Relaxed structures: La2Pt2SbP

One point defect at a time was put into La2Pt2SbP: Sb-on-P antisite; Sb vacancy; P-on-Pt antisite (next to 3 Sb). The perfect cell has 24 atoms. Its lattice was held, and the atoms relaxed.

La2Pt2SbP (P3m1), relaxed in r2SCAN+SOC:
{"group": "P3m1", "cell": {"a": 4.401, "c": 8.401}, "sites": [["La", "1c", "2/3", "1/3", 0.0002], ["La", "1c", "2/3", "1/3", 0.4691], ["P", "1b", "1/3", "2/3", 0.2303], ["Pt", "1a", 0, 0, 0.2289], ["Pt", "1b", "1/3", "2/3", 0.7094], ["Sb", "1a", 0, 0, 0.7455]]}

A neutral Sb-on-P antisite in La2Pt2SbP (P3m1), 24-atom cell, relaxed in r2SCAN:
{"group": "P3m1", "cell": {"a": 8.828, "c": 8.367}, "sites": [["La", "1a", 0, 0, 0.0081], ["La", "1a", 0, 0, 0.5227], ["La", "3d", 0.5011, 0.0021, 0.9975], ["La", "3d", 0.5159, 0.0318, 0.5245], ["P", "3d", 0.3289, 0.1645, 0.7648], ["Pt", "1b", "1/3", "2/3", 0.3886], ["Pt", "1c", "2/3", "1/3", 0.7824], ["Pt", "3d", 0.1575, 0.315, 0.7764], ["Pt", "3d", 0.3294, 0.1647, 0.282], ["Sb", "1b", "1/3", "2/3", 0.7255], ["Sb", "1c", "2/3", "1/3", 0.2365], ["Sb", "3d", 0.1741, 0.3481, 0.2555]]}

A neutral Sb-on-P antisite in La2Pt2SbP (P3m1), 24-atom cell, relaxed in PBEsol:
{"group": "P3m1", "cell": {"a": 8.761, "c": 8.205}, "sites": [["La", "1c", "2/3", "1/3", 0.4763], ["La", "1c", "2/3", "1/3", 0.9907], ["La", "3d", 0.1669, 0.3337, 0.002], ["La", "3d", 0.1833, 0.3666, 0.4749], ["P", "3d", 0.5019, 0.0037, 0.2371], ["Pt", "1a", 0, 0, 0.6148], ["Pt", "1b", "1/3", "2/3", 0.2132], ["Pt", "3d", 0.3517, 0.1759, 0.2218], ["Pt", "3d", 0.5017, 0.0035, 0.7166], ["Sb", "1a", 0, 0, 0.2759], ["Sb", "1b", "1/3", "2/3", 0.7676], ["Sb", "3d", 0.3186, 0.1593, 0.7459]]}

A neutral Sb-on-P antisite in La2Pt2SbP (P3m1), 24-atom cell, relaxed in r2SCAN+SOC:
{"group": "P3m1", "cell": {"a": 8.803, "c": 8.401}, "sites": [["La", "1c", "2/3", "1/3", 0.4774], ["La", "1c", "2/3", "1/3", 0.9918], ["La", "3d", 0.1677, 0.3354, 0.0031], ["La", "3d", 0.1829, 0.3657, 0.4756], ["P", "3d", 0.5024, 0.0048, 0.2357], ["Pt", "1a", 0, 0, 0.6107], ["Pt", "1b", "1/3", "2/3", 0.2169], ["Pt", "3d", 0.3512, 0.1756, 0.2226], ["Pt", "3d", 0.5018, 0.0036, 0.7177], ["Sb", "1a", 0, 0, 0.2757], ["Sb", "1b", "1/3", "2/3", 0.7644], ["Sb", "3d", 0.3184, 0.1592, 0.7442]]}

A neutral Sb vacancy in La2Pt2SbP (P3m1), 24-atom cell, relaxed in r2SCAN:
{"group": "P-6m2", "cell": {"a": 8.828, "c": 8.367}, "sites": [["La", "2h", "1/3", "2/3", 0.2712], ["La", "6n", 0.3341, 0.167, 0.26], ["P", "1f", "2/3", "1/3", 0.5], ["P", "3k", 0.1647, 0.3295, 0.5], ["Pt", "1b", 0, 0, 0.5], ["Pt", "1e", "2/3", "1/3", 0], ["Pt", "3j", 0.1043, 0.2087, 0], ["Pt", "3k", 0.0007, 0.5003, 0.5], ["Sb", "3j", 0.0199, 0.51, 0]]}

A neutral Sb vacancy in La2Pt2SbP (P3m1), 24-atom cell, relaxed in PBEsol:
{"group": "P-6m2", "cell": {"a": 8.761, "c": 8.205}, "sites": [["La", "2h", "1/3", "2/3", 0.2282], ["La", "6n", 0.3341, 0.1671, 0.2398], ["P", "1e", "2/3", "1/3", 0], ["P", "3j", 0.1649, 0.3298, 0], ["Pt", "1a", 0, 0, 0], ["Pt", "1f", "2/3", "1/3", 0.5], ["Pt", "3j", 0.5004, 0.0007, 0], ["Pt", "3k", 0.105, 0.21, 0.5], ["Sb", "3k", 0.022, 0.511, 0.5]]}

A neutral Sb vacancy in La2Pt2SbP (P3m1), 24-atom cell, relaxed in r2SCAN+SOC:
{"group": "P-6m2", "cell": {"a": 8.803, "c": 8.401}, "sites": [["La", "2i", "2/3", "1/3", 0.2287], ["La", "6n", 0.1663, 0.3326, 0.2398], ["P", "1a", 0, 0, 0], ["P", "3j", 0.0037, 0.5019, 0], ["Pt", "1b", 0, 0, 0.5], ["Pt", "1c", "1/3", "2/3", 0], ["Pt", "3j", 0.3341, 0.1671, 0], ["Pt", "3k", 0.1255, 0.5627, 0.5], ["Sb", "3k", 0.3531, 0.1765, 0.5]]}

A neutral P-on-Pt antisite (next to 3 Sb) in La2Pt2SbP (P3m1), 24-atom cell, relaxed in r2SCAN:
{"group": "P3m1", "cell": {"a": 8.828, "c": 8.367}, "sites": [["La", "1a", 0, 0, 0.5389], ["La", "1a", 0, 0, 0.9883], ["La", "3d", 0.0074, 0.5037, 0.0003], ["La", "3d", 0.5008, 0.0016, 0.5328], ["P", "1b", "1/3", "2/3", 0.2767], ["P", "1b", "1/3", "2/3", 0.7685], ["P", "3d", 0.3358, 0.1679, 0.7765], ["Pt", "1c", "2/3", "1/3", 0.7692], ["Pt", "3d", 0.1695, 0.339, 0.7648], ["Pt", "3d", 0.3395, 0.1698, 0.2956], ["Sb", "1c", "2/3", "1/3", 0.2366], ["Sb", "3d", 0.16, 0.32, 0.2594]]}

A neutral P-on-Pt antisite (next to 3 Sb) in La2Pt2SbP (P3m1), 24-atom cell, relaxed in PBEsol:
{"group": "P3m1", "cell": {"a": 8.761, "c": 8.205}, "sites": [["La", "1c", "2/3", "1/3", 0.0112], ["La", "1c", "2/3", "1/3", 0.462], ["La", "3d", 0.1626, 0.3251, 0.0002], ["La", "3d", 0.1677, 0.3353, 0.4673], ["P", "1a", 0, 0, 0.2316], ["P", "1a", 0, 0, 0.7186], ["P", "3d", 0.0024, 0.5012, 0.2231], ["Pt", "1b", "1/3", "2/3", 0.2287], ["Pt", "3d", 0.0064, 0.5032, 0.7013], ["Pt", "3d", 0.3288, 0.1644, 0.2357], ["Sb", "1b", "1/3", "2/3", 0.7693], ["Sb", "3d", 0.3441, 0.172, 0.743]]}

A neutral P-on-Pt antisite (next to 3 Sb) in La2Pt2SbP (P3m1), 24-atom cell, relaxed in r2SCAN+SOC:
{"group": "P3m1", "cell": {"a": 8.803, "c": 8.401}, "sites": [["La", "1c", "2/3", "1/3", 0.0133], ["La", "1c", "2/3", "1/3", 0.4628], ["La", "3d", 0.1636, 0.3273, 0.0006], ["La", "3d", 0.1678, 0.3357, 0.4667], ["P", "1a", 0, 0, 0.2297], ["P", "1a", 0, 0, 0.7173], ["P", "3d", 0.0025, 0.5012, 0.2235], ["Pt", "1b", "1/3", "2/3", 0.2307], ["Pt", "3d", 0.0057, 0.5028, 0.7018], ["Pt", "3d", 0.3283, 0.1641, 0.2354], ["Sb", "1b", "1/3", "2/3", 0.7623], ["Sb", "3d", 0.3466, 0.1733, 0.7444]]}
